Orthorhombic Co4HfVSi4 from first principles

Co4HfVSi4 was built from Co4HfZrSi4 (Cmmm; itself made from Co2ZrSi2 by substitution) by replacing Zr by V.

VASP relaxed the cell in PBE, with PBE PAW potentials (Si, V_sv, Co, Hf_pv), a 500 eV cutoff, Gaussian smearing of 0.1 eV. A copy was also relaxed with the machine-learned potential PET-OMat-S.

Computing times, on virtual CPUs of a shared server
Method | k-points | One run
PBE (VASP) | 7×7×6 | 3.5 min on 4 CPUs
PET-OMat-S | n/a | under 1 s on 1 CPU
One run is the wall time to compute the 10-atom cell from scratch, at fixed geometry with those k-points, plus any analysis of its bands, orbitals and charges, which differs between methods.

The density of states is a broadened average over interpolated bands, and can be 20% or more from the value at the Fermi level itself. The spins were started parallel, and another order may lie lower.

The crystal is orthorhombic (Cmmm). Its primitive cell in POSCAR format:
Co4HfVSi4
1.0
2.5933 -4.8193 0
2.5933 4.8193 0
0 0 5.1899
Si Co V Hf
4 4 1 1
Direct
0.6201 0.3799 0
0.3799 0.6201 0
0.1192 0.8808 0.5
0.8808 0.1192 0.5
0 0.5 0.7483
0 0.5 0.2517
0.5 0 0.2517
0.5 0 0.7483
0.5 0.5 0.5
0 0 0

At 0 K, PET-OMat-S finds no imaginary vibration in a supercell of 80 atoms.

Formation energy (eV/atom): PBE gives −0.545, PET-OMat-S gives −0.552
Spin moment per atom (μB): PBE gives 0.11
Volume per atom (Å³): PBE gives 12.97, PET-OMat-S gives 12.95
Bulk modulus (GPa): PET-OMat-S gives 183
Density of states at E_F (states/eV per atom): PBE gives 0.59

It has no band gap in PBE, and the states at the Fermi level are mainly Co d and V d.